Relaxed structures: HfGe

In HfGe, one Ge atom in 16 was replaced by Al, Si or As. All runs used one cell of 32 atoms, in which the atoms and the lattice relaxed.

HfGe (Fm-3m), relaxed in N12 (VASP):
{"group": "Fm-3m", "cell": {"a": 5.317}, "sites": [["Ge", "4b", 0, 0, 0.5], ["Hf", "4a", 0, 0, 0]]}

Al substituting for Ge in HfGe (Fm-3m), 1 in 16, relaxed in r2SCAN (our DFT code):
{"group": "Im-3m", "cell": {"a": 10.841}, "sites": [["Al", "2a", 0, 0, 0], ["Ge", "6b", 0, 0, 0.5], ["Ge", "24h", 0, 0.2499, 0.2499], ["Hf", "8c", 0.25, 0.25, 0.25], ["Hf", "12d", 0, 0.25, 0.5], ["Hf", "12e", 0, 0, 0.2541]]}

Al substituting for Ge in HfGe (Fm-3m), 1 in 16, relaxed in PBEsol (our DFT code):
{"group": "Im-3m", "cell": {"a": 10.749}, "sites": [["Al", "2a", 0, 0, 0], ["Ge", "6b", 0, 0, 0.5], ["Ge", "24h", 0, 0.2498, 0.2498], ["Hf", "8c", 0.25, 0.25, 0.25], ["Hf", "12d", 0, 0.25, 0.5], ["Hf", "12e", 0, 0, 0.2545]]}

Al substituting for Ge in HfGe (Fm-3m), 1 in 16, relaxed in N12 (VASP):
{"group": "Im-3m", "cell": {"a": 10.652}, "sites": [["Al", "2a", 0, 0, 0], ["Ge", "6b", 0, 0, 0.5], ["Ge", "24h", 0, 0.2499, 0.2499], ["Hf", "8c", 0.25, 0.25, 0.25], ["Hf", "12d", 0, 0.25, 0.5], ["Hf", "12e", 0, 0, 0.255]]}

Si substituting for Ge in HfGe (Fm-3m), 1 in 16, relaxed in r2SCAN (our DFT code):
{"group": "Im-3m", "cell": {"a": 10.825}, "sites": [["Ge", "6b", 0, 0, 0.5], ["Ge", "24h", 0, 0.25, 0.25], ["Hf", "8c", 0.25, 0.25, 0.25], ["Hf", "12d", 0, 0.25, 0.5], ["Hf", "12e", 0, 0, 0.2484], ["Si", "2a", 0, 0, 0]]}

Si substituting for Ge in HfGe (Fm-3m), 1 in 16, relaxed in PBEsol (our DFT code):
{"group": "Im-3m", "cell": {"a": 10.73}, "sites": [["Ge", "6b", 0, 0, 0.5], ["Ge", "24h", 0, 0.25, 0.25], ["Hf", "8c", 0.25, 0.25, 0.25], ["Hf", "12d", 0, 0.25, 0.5], ["Hf", "12e", 0, 0, 0.2483], ["Si", "2a", 0, 0, 0]]}

Si substituting for Ge in HfGe (Fm-3m), 1 in 16, relaxed in N12 (VASP):
{"group": "Im-3m", "cell": {"a": 10.625}, "sites": [["Ge", "6b", 0, 0, 0.5], ["Ge", "24h", 0, 0.25, 0.25], ["Hf", "8c", 0.25, 0.25, 0.25], ["Hf", "12d", 0, 0.25, 0.5], ["Hf", "12e", 0, 0, 0.248], ["Si", "2a", 0, 0, 0]]}

As substituting for Ge in HfGe (Fm-3m), 1 in 16, relaxed in r2SCAN (our DFT code):
{"group": "Im-3m", "cell": {"a": 10.834}, "sites": [["As", "2a", 0, 0, 0], ["Ge", "6b", 0, 0, 0.5], ["Ge", "24h", 0, 0.2499, 0.2499], ["Hf", "8c", 0.25, 0.25, 0.25], ["Hf", "12d", 0, 0.25, 0.5], ["Hf", "12e", 0, 0, 0.2509]]}

As substituting for Ge in HfGe (Fm-3m), 1 in 16, relaxed in PBEsol (our DFT code):
{"group": "Im-3m", "cell": {"a": 10.739}, "sites": [["As", "2a", 0, 0, 0], ["Ge", "6b", 0, 0, 0.5], ["Ge", "24h", 0, 0.25, 0.25], ["Hf", "8c", 0.25, 0.25, 0.25], ["Hf", "12d", 0, 0.25, 0.5], ["Hf", "12e", 0, 0, 0.2503]]}

As substituting for Ge in HfGe (Fm-3m), 1 in 16, relaxed in N12 (VASP):
{"group": "Im-3m", "cell": {"a": 10.633}, "sites": [["As", "2a", 0, 0, 0], ["Ge", "6b", 0, 0, 0.5], ["Ge", "24h", 0, 0.25, 0.25], ["Hf", "8c", 0.25, 0.25, 0.25], ["Hf", "12d", 0, 0.25, 0.5], ["Hf", "12e", 0, 0, 0.2496]]}
